Relaxed structures: LaLuRh6B4

One point defect at a time was put into LaLuRh6B4: B vacancy (site 2 of 2); Rh vacancy; Lu-on-Rh antisite. The perfect cell has 36 atoms. Its lattice was held, and the atoms relaxed.

A neutral B vacancy (site 2 of 2) in LaLuRh6B4 (P6/mmm), 36-atom cell, relaxed in r2SCAN:
{"group": "R32", "cell": {"a": 9.354, "c": 18.933}, "sites": [["B", "3b", 0, 0, 0.5], ["B", "6c", 0, 0, 0.1691], ["B", "6c", 0, 0, 0.3339], ["B", "9d", 0, 0.3189, 0], ["B", "9e", 0, 0.3344, 0.5], ["La", "9d", 0, 0.677, 0], ["Lu", "9e", 0, 0.6764, 0.5], ["Rh", "18f", 0.0004, 0.17, 0.0927], ["Rh", "18f", 0.0012, 0.1668, 0.4173], ["Rh", "18f", 0.0022, 0.1681, 0.251]]}

A neutral B vacancy (site 2 of 2) in LaLuRh6B4 (P6/mmm), 36-atom cell, relaxed in PBE:
{"group": "R32", "cell": {"a": 9.4, "c": 19.015}, "sites": [["B", "3b", 0, 0, 0.5], ["B", "6c", 0, 0, 0.169], ["B", "6c", 0, 0, 0.3339], ["B", "9d", 0, 0.3194, 0], ["B", "9e", 0, 0.3345, 0.5], ["La", "9d", 0, 0.6768, 0], ["Lu", "9e", 0, 0.6755, 0.5], ["Rh", "18f", 0.0003, 0.1698, 0.0922], ["Rh", "18f", 0.0012, 0.1668, 0.4173], ["Rh", "18f", 0.0021, 0.168, 0.2511]]}

A neutral Rh vacancy in LaLuRh6B4 (P6/mmm), 36-atom cell, relaxed in r2SCAN:
35
Lattice="5.4003 0 6.311 -2.7002 4.6768 6.311 -2.7002 -4.6768 6.311" pbc="T T T"
La 0.088 0 3.124
Rh -1.36 -2.34 4.802
Rh 2.69 0 4.84
Rh -1.36 2.34 4.802
B -2.682 -1.553 6.319
Lu -0.067 0 6.281
B -2.682 1.553 6.319
Rh -1.306 -2.432 7.834
Rh 1.316 -2.427 7.819
Rh 2.688 0 7.838
Rh -1.306 2.432 7.834
Rh 1.316 2.427 7.819
Rh -2.67 0 7.908
La 0.032 0 9.443
B -0.025 -3.04 9.542
B -2.736 -1.601 9.465
B 2.742 -1.575 9.474
B -2.736 1.601 9.465
B 2.742 1.575 9.474
B -0.025 3.04 9.542
Rh -2.728 0 10.979
Rh -1.357 -2.316 11.148
Rh 1.356 -2.329 11.077
Rh 2.721 0 11.096
Rh -1.357 2.316 11.148
Rh 1.356 2.329 11.077
B -0.013 -3.093 12.628
B -2.716 -1.428 12.626
Lu -5.36 0 12.573
Lu 0.075 0 12.582
B -2.716 1.428 12.626
B -0.013 3.093 12.628
Rh 1.361 -2.343 14.124
Rh 1.361 2.343 14.124
La -0.132 0 15.723

A neutral Rh vacancy in LaLuRh6B4 (P6/mmm), 36-atom cell, relaxed in PBE:
35
Lattice="5.4271 0 6.3382 -2.7135 4.7 6.3382 -2.7135 -4.7 6.3382" pbc="T T T"
La 0.086 0 3.141
Rh -1.367 -2.351 4.813
Rh -1.367 2.351 4.813
Rh 2.704 0 4.855
B -2.695 -1.556 6.348
Lu -0.071 0 6.31
B -2.695 1.556 6.348
Rh -1.315 -2.444 7.868
Rh 1.32 -2.44 7.855
Rh -2.683 0 7.947
Rh 2.697 0 7.87
Rh -1.315 2.444 7.868
Rh 1.32 2.44 7.855
B -2.738 -1.613 9.507
B 2.746 -1.583 9.511
La 0.032 0 9.485
B -2.738 1.613 9.507
B 2.746 1.583 9.511
B -0.021 -3.057 9.579
B -0.021 3.057 9.579
Rh -2.739 0 11.028
Rh 1.364 -2.34 11.129
Rh 2.732 0 11.134
Rh 1.364 2.34 11.129
Rh -1.362 -2.329 11.191
Rh -1.362 2.329 11.191
Lu -5.382 0 12.632
Lu 0.068 0 12.639
B -0.009 -3.109 12.684
B -2.73 -1.443 12.675
B -2.73 1.443 12.675
B -0.009 3.109 12.684
Rh 1.365 -2.353 14.198
Rh 1.365 2.353 14.198
La -0.13 0 15.799

A neutral Lu-on-Rh antisite in LaLuRh6B4 (P6/mmm), 36-atom cell, relaxed in r2SCAN:
36
Lattice="5.4003 0 6.311 -2.7002 4.6768 6.311 -2.7002 -4.6768 6.311" pbc="T T T"
La -0.015 0 3.202
Rh -1.303 -2.381 4.365
Rh -1.303 2.381 4.365
Rh 2.68 0 4.833
B -2.262 -1.744 6.233
B -2.262 1.744 6.233
B -0.624 -2.786 6.286
Lu 0.122 0 6.32
Lu 5.201 0 6.296
B -0.624 2.786 6.286
Rh -2.593 0 7.49
Rh 2.752 0 7.794
Rh 1.326 -2.328 7.88
Rh 1.326 2.328 7.88
Rh -1.407 -2.331 8.209
Rh -1.407 2.331 8.209
B 2.715 -1.573 9.33
B 2.715 1.573 9.33
B -2.7 -0.979 9.448
B -2.7 0.979 9.448
La 0.08 0 9.511
B -0.103 -3.008 9.727
B -0.103 3.008 9.727
Rh 2.834 0 10.933
Rh 1.418 -2.324 11.094
Rh 1.418 2.324 11.094
Rh -1.367 -2.24 11.237
Rh -1.367 2.24 11.237
Rh -2.853 0 11.417
B 0 -2.99 12.64
Lu 0.34 0 12.568
B 0 2.99 12.64
Rh 1.369 -2.286 14.086
Lu -2.644 0 14.122
Rh 1.369 2.286 14.086
La -0.028 0 15.774

A neutral Lu-on-Rh antisite in LaLuRh6B4 (P6/mmm), 36-atom cell, relaxed in PBE:
36
Lattice="5.4271 0 6.3382 -2.7135 4.7 6.3382 -2.7135 -4.7 6.3382" pbc="T T T"
La -0.021 0 3.215
Rh -1.305 -2.394 4.386
Rh -1.305 2.394 4.386
Rh 2.698 0 4.842
B -0.613 -2.788 6.318
B -2.263 -1.76 6.264
Lu 0.114 0 6.341
Lu 5.233 0 6.323
B -2.263 1.76 6.264
B -0.613 2.788 6.318
Rh -2.619 0 7.516
Rh 2.76 0 7.825
Rh 1.323 -2.336 7.904
Rh 1.323 2.336 7.904
Rh -1.419 -2.334 8.251
Rh -1.419 2.334 8.251
B 2.724 -1.58 9.374
B 2.724 1.58 9.374
B -2.714 -0.974 9.487
La 0.087 0 9.547
B -2.714 0.974 9.487
B -0.088 -3.014 9.762
B -0.088 3.014 9.762
Rh 2.849 0 10.979
Rh 1.429 -2.333 11.152
Rh 1.429 2.333 11.152
Rh -1.37 -2.254 11.276
Rh -1.37 2.254 11.276
Rh -2.854 0 11.471
Lu 0.301 0 12.626
B 0.003 -3.01 12.691
B 0.003 3.01 12.691
Rh 1.368 -2.298 14.152
Lu -2.676 0 14.193
Rh 1.368 2.298 14.152
La -0.024 0 15.846
